Computed properties of Pd2Ag7 (P-62m)

The starting structure is a calculated one from the Alexandria database (agm003289104).

How was it computed?
r2SCAN: meta-GGA DFT (VASP), gave the structure
PBEsol: plane-wave DFT (GPAW), relaxed for itself
PET-OMAD-S: machine-learned potential, relaxed for itself
LDA: plane-wave DFT (VASP), at the r2SCAN geometry

Computing times, on virtual CPUs of a shared AMD EPYC server
Method | k-points | One run
r2SCAN (VASP) | 5×5×11 | not given
r2SCAN (GPAW) | 5×5×11 | 1.9 min on 8 CPUs
PBEsol (GPAW) | 5×5×11 | 2.7 min on 2 CPUs
LDA (VASP) | 5×5×11 | not given
LAK (VASP) | 5×5×11 | not given
PET-OMAD-S | n/a | under 1 s on 1 CPU
One run is the wall time to compute the 9-atom cell from scratch, at fixed geometry with those k-points, plus any analysis of its bands, orbitals and charges, which differs between methods.

The density of states is a broadened average over interpolated bands, and can be 20% or more from the value at the Fermi level itself. A review of the runs doubts the formation energy from LDA (VASP) and LAK (VASP), as the result may owe much to the strain of another method's geometry.

What does the calculation predict?
Formation energy (eV/atom): r2SCAN gives −0.017, PBEsol gives 0.007, PET-OMAD-S gives 0.017
Volume per atom (Å³): r2SCAN gives 16.91, PBEsol gives 16.29, PET-OMAD-S gives 16.27
Bulk modulus (GPa): PET-OMAD-S gives 126
Density of states within 0.4 eV of E_F (states/eV per atom): r2SCAN gives 0.29, PBEsol gives 0.32, LDA gives 0.33

It has no band gap in r2SCAN.

What is known of its stability?
At 0 K, PET-OMAD-S finds a vibration that is very soft or unstable.

Where are the atoms?
The crystal is hexagonal (P-62m). Its primitive cell in extended XYZ format, in Å:
9
Lattice="7.8675 0 0 -3.9338 6.8135 0 0 0 2.8395" pbc="T T T"
Pd 3.934 2.271 0
Pd 0 4.542 0
Ag 0 0 1.42
Ag -2.719 4.71 0
Ag 5.439 0 0
Ag 1.214 2.103 0
Ag -1.426 2.469 1.42
Ag 2.851 0 1.42
Ag 2.508 4.344 1.42